CoPt2Ni3 (C2/m)

The starting structure is that of Ni (Fm-3m), with 1/3 of the Ni replaced by Pt and 1/6 of the Ni replaced by Co in one ordered arrangement.

How was it computed?
VASP relaxed the cell in PBE, with PBE PAW potentials (Co, Ni, Pt), a 450 eV cutoff, Gaussian smearing of 0.1 eV. A copy was also relaxed with the machine-learned potential PET-OMat-S.

Computing times, on virtual CPUs of a shared server
Method | k-points | One run
PBE (VASP) | 13×8×13 | 3.1 min on 8 CPUs
PET-OMat-S | n/a | 1.7 s on 1 CPU
One run is the wall time to compute the 6-atom cell from scratch, at fixed geometry with those k-points, plus any analysis of its bands, orbitals and charges, which differs between methods.

The density of states is a broadened average over interpolated bands, and can be 20% or more from the value at the Fermi level itself. The spins were started parallel, and another order may lie lower.

Where are the atoms?
The crystal is monoclinic (C2/m). Its primitive cell in fractional coordinates:
a, b, c = 2.67, 4.466, 6.907 Å; α, β, γ = 71.37°, 101.14°, 90°
Co 0.5 0.5 0
Ni 0 0 0
Ni 0.8391 0.8231 0.6782
Ni 0.1609 0.1769 0.3218
Pt 0.3382 0.3204 0.6764
Pt 0.6618 0.6796 0.3236

What does the calculation predict?
Property | PBE | PET-OMat-S
Formation energy (eV/atom) | −0.050 | −0.050
Spin moment per atom (μB) | 0.76 | n/a
Volume per atom (Å³) | 12.73 | 12.65
Bulk modulus (GPa) | n/a | 207
Density of states at E_F (states/eV per atom) | 1.29 | n/a

It has no band gap in PBE, and the states at the Fermi level are mainly Ni d, Co d and Pt d.

What is known of its stability?
At 0 K, PET-OMat-S finds no imaginary vibration in a supercell of 48 atoms.